Relaxed structures: Ge3Sn

In Ge3Sn, one Ge atom in 27 (next to 1 Ge and 3 Sn) was replaced by Al, Ga or As. All runs used one cell of 36 atoms, in which the atoms and the lattice relaxed.

Al substituting for Ge (next to 1 Ge and 3 Sn) in Ge3Sn (P3m1), 1 in 27, relaxed in PBE (GPAW):
{"group": "R3m", "cell": {"a": 12.63, "c": 21.022}, "sites": [["Al", "3a", 0, 0, 0.9736], ["Ge", "3a", 0, 0, 0.0917], ["Ge", "3a", 0, 0, 0.3038], ["Ge", "3a", 0, 0, 0.4232], ["Ge", "3a", 0, 0, 0.6368], ["Ge", "3a", 0, 0, 0.7564], ["Ge", "9b", 0.2213, 0.1106, 0.1296], ["Ge", "9b", 0.2215, 0.443, 0.4604], ["Ge", "9b", 0.222, 0.444, 0.1272], ["Ge", "18c", 0.0014, 0.3339, 0.7563], ["Ge", "18c", 0.0026, 0.3336, 0.637], ["Sn", "9b", 0.2188, 0.1094, 0.9212], ["Sn", "9b", 0.2213, 0.4425, 0.9242], ["Sn", "9b", 0.222, 0.4439, 0.2557]]}

Ga substituting for Ge (next to 1 Ge and 3 Sn) in Ge3Sn (P3m1), 1 in 27, relaxed in PBE (GPAW):
{"group": "R3m", "cell": {"a": 12.626, "c": 21.007}, "sites": [["Ga", "3a", 0, 0, 0.973], ["Ge", "3a", 0, 0, 0.0906], ["Ge", "3a", 0, 0, 0.3038], ["Ge", "3a", 0, 0, 0.4232], ["Ge", "3a", 0, 0, 0.6368], ["Ge", "3a", 0, 0, 0.7564], ["Ge", "9b", 0.2212, 0.1106, 0.1291], ["Ge", "9b", 0.2217, 0.4434, 0.4607], ["Ge", "9b", 0.222, 0.444, 0.1272], ["Ge", "18c", 0.0011, 0.3337, 0.7564], ["Ge", "18c", 0.0024, 0.3337, 0.637], ["Sn", "9b", 0.2181, 0.109, 0.9218], ["Sn", "9b", 0.2214, 0.4428, 0.9239], ["Sn", "9b", 0.222, 0.444, 0.2557]]}

As substituting for Ge (next to 1 Ge and 3 Sn) in Ge3Sn (P3m1), 1 in 27, relaxed in PBE (GPAW):
{"group": "R3m", "cell": {"a": 12.672, "c": 20.942}, "sites": [["As", "3a", 0, 0, 0.3031], ["Ge", "3a", 0, 0, 0.0901], ["Ge", "3a", 0, 0, 0.4252], ["Ge", "3a", 0, 0, 0.637], ["Ge", "3a", 0, 0, 0.7569], ["Ge", "3a", 0, 0, 0.9705], ["Ge", "9b", 0.2214, 0.4427, 0.1267], ["Ge", "9b", 0.2215, 0.1108, 0.7947], ["Ge", "9b", 0.2216, 0.1108, 0.1271], ["Ge", "18c", 0.001, 0.3342, 0.4238], ["Ge", "18c", 0.0022, 0.3353, 0.304], ["Sn", "9b", 0.2197, 0.4394, 0.9227], ["Sn", "9b", 0.2208, 0.1104, 0.5889], ["Sn", "9b", 0.2215, 0.1108, 0.9233]]}
